Relaxed structures: Ru4GeSi3

Biaxial strain was applied to Ru4GeSi3 in the (11-20) plane. Positive strain is tensile. Indices refer to the conventional cell of the ordered crystal (R3). On the cubic axes of the simpler crystal in which Si and Ge aren't told apart, (11-20) is of the type {110}. The atoms and the rest of the lattice relaxed, so that the only stress is the imposed one.

Ru4GeSi3 (R3), +1.5% biaxial strain in the (11-20) plane, relaxed in PBE (VASP):
8
Lattice="3.442 0.0005 3.3262 0.0621 -4.8478 -0.0006 3.4454 -0.0003 -3.3296" pbc="T T T"
Si 4.079 -3.226 -1.648
Ru 1.779 -3.051 -0.829
Ru 3.467 -0.615 -0.841
Ru 6.051 -4.228 -0.013
Ge 1.122 -0.784 -0.003
Si 5.169 -1.628 0.568
Si 3.512 -4.022 1.073
Ru 2.619 -1.836 1.679

Ru4GeSi3 (R3), +3% biaxial strain in the (11-20) plane, relaxed in PBE (VASP):
8
Lattice="3.4899 0.0011 3.2903 0.063 -4.9195 -0.0016 3.4993 -0.0009 -3.3001" pbc="T T T"
Si 4.14 -3.284 -1.639
Ru 1.813 -3.092 -0.829
Ru 3.514 -0.618 -0.828
Ru 6.153 -4.308 -0.029
Ge 1.141 -0.802 -0.006
Si 5.236 -1.634 0.562
Si 3.571 -4.06 1.054
Ru 2.641 -1.879 1.669

Ru4GeSi3 (R3), +4.5% biaxial strain in the (11-20) plane, relaxed in PBE (VASP):
8
Lattice="3.5357 0.0018 3.2539 0.0639 -4.9911 -0.0027 3.5552 -0.0015 -3.2744" pbc="T T T"
Si 4.203 -3.343 -1.633
Ru 1.849 -3.134 -0.831
Ru 3.559 -0.621 -0.816
Ru 6.255 -4.388 -0.047
Ge 1.158 -0.82 -0.008
Si 5.303 -1.639 0.554
Si 3.628 -4.097 1.032
Ru 2.663 -1.921 1.656

Ru4GeSi3 (R3), +4.5% biaxial strain in the (11-20) plane, relaxed in r2SCAN (VASP):
8
Lattice="3.5174 0.0049 3.2452 0.0588 -4.9642 -0.0024 3.5306 0.002 -3.2589" pbc="T T T"
Si 4.171 -3.324 -1.62
Ru 1.829 -3.112 -0.826
Ru 3.536 -0.613 -0.809
Ru 6.219 -4.36 -0.04
Ge 1.154 -0.818 -0.006
Si 5.268 -1.624 0.555
Si 3.606 -4.07 1.032
Ru 2.643 -1.908 1.651

Ru4GeSi3 (R3), +4.5% biaxial strain in the (11-20) plane, other dimensions held, relaxed in PBE (VASP):
8
Lattice="3.5455 0.0001 3.3622 0.0639 -4.9911 0 3.5455 0.0001 -3.3622" pbc="T T T"
Si 4.181 -3.342 -1.669
Ru 1.836 -3.112 -0.878
Ru 3.568 -0.597 -0.808
Ru 6.275 -4.394 -0.014
Ge 1.172 -0.824 0
Si 5.314 -1.649 0.563
Si 3.623 -4.113 1.101
Ru 2.65 -1.932 1.704
